Crystal record: BaAg2Bi2 (P21/m)

The starting structure is a calculated one from the Open Quantum Materials Database.

Method
Our DFT code relaxed the cell in PBEsol, with our DFT code's soft PAW datasets, plane waves to 420 eV, Gaussian smearing of 0.1 eV. A copy was also relaxed with the machine-learned potential PET-OMat-S.

Computing times, on virtual CPUs of a shared AMD EPYC server
Method | k-points | One run
PBEsol (our DFT code) | 7×6×3 | 1.9 min on 1 CPU
SCAN+rVV10 (VASP) | 7×6×3 | not given
r2SCAN (GPAW) | 7×6×3 | not given
HSE06 (our DFT code) | 7×6×3 | 3.2 min on 8 CPUs
PET-OMat-S | n/a | under 1 s on 1 CPU
One run is the wall time to compute the 10-atom cell from scratch, at fixed geometry with those k-points, plus any analysis of its bands, orbitals and charges, which differs between methods.

The density of states is a broadened average over interpolated bands, and can be 20% or more from the value at the Fermi level itself.

Properties
Property | Method and value
Formation energy (eV/atom) | PBEsol gives −0.432, PET-OMat-S gives −0.397
Volume per atom (Å³) | PBEsol gives 28.20, PET-OMat-S gives 30.18
Bulk modulus (GPa) | PBEsol gives 53, PET-OMat-S gives 42
Density of states at E_F (states/eV per atom) | PBEsol gives 0.37
Shear modulus (GPa) | PBEsol gives 18, PET-OMat-S gives 14
Debye temperature from elasticity (K) | PBEsol gives 156, PET-OMat-S gives 139
Highest phonon at Γ (cm⁻¹) | PBEsol gives 140, PET-OMat-S gives 128

It has no band gap in PBEsol. It has none in HSE06 either. r2SCAN-L in the program VASP has no result, as it failed a test of convergence.

Stability
At 0 K, PBEsol finds no imaginary vibration at the zone centre.

Structure
The crystal is monoclinic (P21/m). Its primitive cell in fractional coordinates:
a, b, c = 4.892, 4.954, 11.634 Å; α, β, γ = 90.83°, 90°, 90°
Ag 0.25 0.7514 0.3639
Ag 0.75 0.2486 0.6361
Ag 0.25 0.182 0.9984
Ag 0.75 0.818 0.0016
Ba 0.25 0.7626 0.7596
Ba 0.75 0.2374 0.2404
Bi 0.25 0.6932 0.1254
Bi 0.75 0.3068 0.8746
Bi 0.25 0.2528 0.5002
Bi 0.75 0.7472 0.4998